Relaxed structures: Ti4VAl2C3

One point defect at a time was put into Ti4VAl2C3: C vacancy (site 2 of 3); Ti vacancy (site 3 of 4). The perfect cell has 40 atoms. Its lattice was held, and the atoms relaxed.

Ti4VAl2C3 (R3m), relaxed in r2SCAN+D3(BJ)-ATM:
{"group": "R3m", "cell": {"a": 3.021, "c": 47.826}, "sites": [["Al", "3a", 0, 0, 0.4021], ["Al", "3a", 0, 0, 0.5969], ["C", "3a", 0, 0, 0.002], ["C", "3a", 0, 0, 0.1392], ["C", "3a", 0, 0, 0.8599], ["Ti", "3a", 0, 0, 0.216], ["Ti", "3a", 0, 0, 0.3108], ["Ti", "3a", 0, 0, 0.4994], ["Ti", "3a", 0, 0, 0.7829], ["V", "3a", 0, 0, 0.6908]]}

A neutral C vacancy (site 2 of 3) in Ti4VAl2C3 (R3m), 40-atom cell, relaxed in r2SCAN:
{"group": "R3m", "cell": {"a": 6.061, "c": 47.991}, "sites": [["Al", "3a", 0, 0, 0.097], ["Al", "3a", 0, 0, 0.9017], ["Al", "9b", 0.0004, 0.5002, 0.9021], ["Al", "9b", 0.1673, 0.3346, 0.4302], ["C", "3a", 0, 0, 0.3597], ["C", "3a", 0, 0, 0.502], ["C", "9b", 0.0001, 0.5001, 0.502], ["C", "9b", 0.0014, 0.5007, 0.3597], ["C", "9b", 0.1672, 0.3344, 0.9726], ["Ti", "3a", 0, 0, 0.283], ["Ti", "3a", 0, 0, 0.7158], ["Ti", "3a", 0, 0, 0.811], ["Ti", "3a", 0, 0, 0.9993], ["Ti", "9b", 0.0024, 0.5012, 0.7162], ["Ti", "9b", 0.0099, 0.505, 0.0002], ["Ti", "9b", 0.1668, 0.3336, 0.1443], ["Ti", "9b", 0.1716, 0.3432, 0.6155], ["V", "3a", 0, 0, 0.1906], ["V", "9b", 0.0002, 0.5001, 0.1909]]}

A neutral C vacancy (site 2 of 3) in Ti4VAl2C3 (R3m), 40-atom cell, relaxed in PBEsol:
{"group": "R3m", "cell": {"a": 6.029, "c": 47.675}, "sites": [["Al", "3a", 0, 0, 0.097], ["Al", "3a", 0, 0, 0.9019], ["Al", "9b", 0.1668, 0.3335, 0.2355], ["Al", "9b", 0.1672, 0.3344, 0.4302], ["C", "3a", 0, 0, 0.3596], ["C", "3a", 0, 0, 0.502], ["C", "9b", 0.0001, 0.5001, 0.502], ["C", "9b", 0.0014, 0.5007, 0.3595], ["C", "9b", 0.1672, 0.3343, 0.9726], ["Ti", "3a", 0, 0, 0.283], ["Ti", "3a", 0, 0, 0.7157], ["Ti", "3a", 0, 0, 0.8111], ["Ti", "3a", 0, 0, 0.9993], ["Ti", "9b", 0.0024, 0.5012, 0.7161], ["Ti", "9b", 0.0096, 0.5048, 0.0001], ["Ti", "9b", 0.1668, 0.3335, 0.1444], ["Ti", "9b", 0.171, 0.342, 0.6156], ["V", "3a", 0, 0, 0.1906], ["V", "9b", 0.0002, 0.5001, 0.1908]]}

A neutral C vacancy (site 2 of 3) in Ti4VAl2C3 (R3m), 40-atom cell, relaxed in r2SCAN+D3(BJ)-ATM:
{"group": "R3m", "cell": {"a": 6.042, "c": 47.826}, "sites": [["Al", "3a", 0, 0, 0.097], ["Al", "3a", 0, 0, 0.9017], ["Al", "9b", 0.0002, 0.5001, 0.9021], ["Al", "9b", 0.1673, 0.3346, 0.4302], ["C", "3a", 0, 0, 0.3597], ["C", "3a", 0, 0, 0.502], ["C", "9b", 0.0001, 0.5001, 0.502], ["C", "9b", 0.0014, 0.5007, 0.3597], ["C", "9b", 0.1672, 0.3344, 0.9725], ["Ti", "3a", 0, 0, 0.2829], ["Ti", "3a", 0, 0, 0.7159], ["Ti", "3a", 0, 0, 0.8109], ["Ti", "3a", 0, 0, 0.9993], ["Ti", "9b", 0.0023, 0.5012, 0.7163], ["Ti", "9b", 0.0096, 0.5048, 0.0002], ["Ti", "9b", 0.1668, 0.3336, 0.1442], ["Ti", "9b", 0.1713, 0.3426, 0.6154], ["V", "3a", 0, 0, 0.1908], ["V", "9b", 0.0002, 0.5001, 0.191]]}

A neutral Ti vacancy (site 3 of 4) in Ti4VAl2C3 (R3m), 40-atom cell, relaxed in r2SCAN:
{"group": "R3m", "cell": {"a": 6.061, "c": 47.991}, "sites": [["Al", "3a", 0, 0, 0.0972], ["Al", "3a", 0, 0, 0.9018], ["Al", "9b", 0.1681, 0.3363, 0.4306], ["Al", "9b", 0.1691, 0.3383, 0.2351], ["C", "3a", 0, 0, 0.3596], ["C", "3a", 0, 0, 0.5016], ["C", "3a", 0, 0, 0.6391], ["C", "9b", 0.1668, 0.3336, 0.9723], ["C", "9b", 0.1668, 0.3337, 0.6931], ["C", "9b", 0.1724, 0.3448, 0.8364], ["Ti", "3a", 0, 0, 0.2825], ["Ti", "3a", 0, 0, 0.7156], ["Ti", "3a", 0, 0, 0.9993], ["Ti", "9b", 0.0003, 0.5002, 0.283], ["Ti", "9b", 0.0004, 0.5002, 0.9993], ["Ti", "9b", 0.0012, 0.5006, 0.8114], ["Ti", "9b", 0.1668, 0.3337, 0.049], ["V", "3a", 0, 0, 0.1921], ["V", "9b", 0.1716, 0.3432, 0.5231]]}

A neutral Ti vacancy (site 3 of 4) in Ti4VAl2C3 (R3m), 40-atom cell, relaxed in PBEsol:
{"group": "R3m", "cell": {"a": 6.029, "c": 47.675}, "sites": [["Al", "3a", 0, 0, 0.0973], ["Al", "3a", 0, 0, 0.9019], ["Al", "9b", 0.1683, 0.3365, 0.4306], ["Al", "9b", 0.1687, 0.3374, 0.2352], ["C", "3a", 0, 0, 0.3595], ["C", "3a", 0, 0, 0.5017], ["C", "3a", 0, 0, 0.6392], ["C", "9b", 0.1668, 0.3336, 0.9724], ["C", "9b", 0.1668, 0.3337, 0.693], ["C", "9b", 0.1713, 0.3427, 0.8362], ["Ti", "3a", 0, 0, 0.2827], ["Ti", "3a", 0, 0, 0.7156], ["Ti", "3a", 0, 0, 0.9993], ["Ti", "9b", 0.0003, 0.5001, 0.2831], ["Ti", "9b", 0.0004, 0.5002, 0.9993], ["Ti", "9b", 0.001, 0.5005, 0.8115], ["Ti", "9b", 0.1668, 0.3336, 0.049], ["V", "3a", 0, 0, 0.192], ["V", "9b", 0.1713, 0.3425, 0.5231]]}

A neutral Ti vacancy (site 3 of 4) in Ti4VAl2C3 (R3m), 40-atom cell, relaxed in r2SCAN+D3(BJ)-ATM:
{"group": "R3m", "cell": {"a": 6.042, "c": 47.826}, "sites": [["Al", "3a", 0, 0, 0.0972], ["Al", "3a", 0, 0, 0.9018], ["Al", "9b", 0.1685, 0.337, 0.4307], ["Al", "9b", 0.1691, 0.3382, 0.2351], ["C", "3a", 0, 0, 0.3596], ["C", "3a", 0, 0, 0.5016], ["C", "3a", 0, 0, 0.6391], ["C", "9b", 0.1668, 0.3336, 0.9723], ["C", "9b", 0.1669, 0.3337, 0.6931], ["C", "9b", 0.1722, 0.3443, 0.8364], ["Ti", "3a", 0, 0, 0.2824], ["Ti", "3a", 0, 0, 0.7158], ["Ti", "3a", 0, 0, 0.9993], ["Ti", "9b", 0.0003, 0.5002, 0.2829], ["Ti", "9b", 0.0004, 0.5002, 0.9993], ["Ti", "9b", 0.0011, 0.5006, 0.8113], ["Ti", "9b", 0.1668, 0.3337, 0.0492], ["V", "3a", 0, 0, 0.1921], ["V", "9b", 0.1716, 0.3431, 0.5232]]}
